Relaxed structures: Pb2TeS

In Pb2TeS, every Pb atom was replaced by Ge, Cd or Sn. Each began in the structure of Pb2TeS, and the atoms and the lattice relaxed within its symmetry.

Sn2TeS (P4/mmm), held on the lattice of Pb2TeS, relaxed in r2SCAN (VASP):
{"group": "P4/mmm", "cell": {"a": 4.442, "c": 6.305}, "sites": [["S", "1a", 0, 0, 0], ["Sn", "1b", 0, 0, 0.5], ["Sn", "1c", 0.5, 0.5, 0], ["Te", "1d", 0.5, 0.5, 0.5]]}
